Relaxed structures: Ca2SnGe

The outermost plane of Ca on both faces of a (010) film of Ca2SnGe was replaced by Li, Sr or Ba. The film has 16 atoms in its cell. They relaxed, at the in-plane lattice that an earlier step gave it.

A (010) film of Ca2SnGe, about 9 Å thick (on the ordered crystal's own axes), relaxed in PBEsol (GPAW):
16
Lattice="11.1309 0 0 0 4.1471 0 0 0 19.9611" pbc="T T F"
Sn 0.724 0 6.427
Ca 7.318 2.074 6.396
Ca 3.95 0 6.537
Ge 10.263 2.074 6.872
Sn 6.46 0 8.664
Ge 4.632 2.074 8.659
Ca 1.546 2.074 8.905
Ca 9.631 0 9.002
Ca 4.065 0 10.959
Ca 7.111 2.074 11.056
Sn 0.894 0 11.297
Ge 10.197 2.074 11.302
Ge 4.698 2.074 13.09
Ca 9.516 0 13.424
Sn 6.29 0 13.534
Ca 1.753 2.074 13.565

A (010) film of Ca2SnGe, about 9 Å thick (on the ordered crystal's own axes), with Li for the outermost Ca, relaxed in PBEsol (GPAW):
16
Lattice="11.1309 0 0 0 4.1471 0 0 0 20.1685" pbc="T T F"
Sn 0.824 0 6.674
Li 7.551 2.074 7.031
Ge 10.293 2.074 6.983
Li 3.744 0 7.262
Sn 6.359 0 8.692
Ca 9.581 0 9.021
Ca 1.551 2.074 9.05
Ge 4.622 2.074 8.951
Ca 4.016 0 11.147
Ca 7.116 2.074 11.119
Ge 10.187 2.074 11.217
Sn 0.794 0 11.476
Li 9.309 0 12.907
Li 1.985 2.074 13.138
Ge 4.728 2.074 13.185
Sn 6.389 0 13.495

A (010) film of Ca2SnGe, about 9 Å thick (on the ordered crystal's own axes), with Sr for the outermost Ca, relaxed in PBEsol (GPAW):
16
Lattice="11.1309 0 0 0 4.1471 0 0 0 20.1685" pbc="T T F"
Sr 7.37 2.074 6.181
Sr 3.939 0 6.364
Sn 0.647 0 6.506
Ge 10.264 2.074 7.129
Sn 6.457 0 8.686
Ge 4.661 2.074 8.702
Ca 1.547 2.074 9.045
Ca 9.638 0 9.168
Ca 4.073 0 11.001
Ca 7.113 2.074 11.123
Sn 0.892 0 11.483
Ge 10.226 2.074 11.467
Ge 4.698 2.074 13.04
Sn 6.213 0 13.663
Sr 9.504 0 13.805
Sr 1.804 2.074 13.988

A (010) film of Ca2SnGe, about 9 Å thick (on the ordered crystal's own axes), with Ba for the outermost Ca, relaxed in PBEsol (GPAW):
16
Lattice="11.1309 0 0 0 4.1471 0 0 0 20.1685" pbc="T T F"
Ba 7.451 2.074 6.014
Ba 3.894 0 6.166
Sn 0.515 0 6.454
Ge 10.249 2.074 7.316
Sn 6.496 0 8.633
Ge 4.699 2.074 8.588
Ca 1.566 2.074 9.081
Ca 9.656 0 9.29
Ca 4.09 0 10.879
Ca 7.131 2.074 11.088
Sn 0.93 0 11.535
Ge 10.264 2.074 11.58
Ge 4.683 2.074 12.852
Sn 6.08 0 13.714
Ba 9.459 0 14.002
Ba 1.885 2.074 14.155
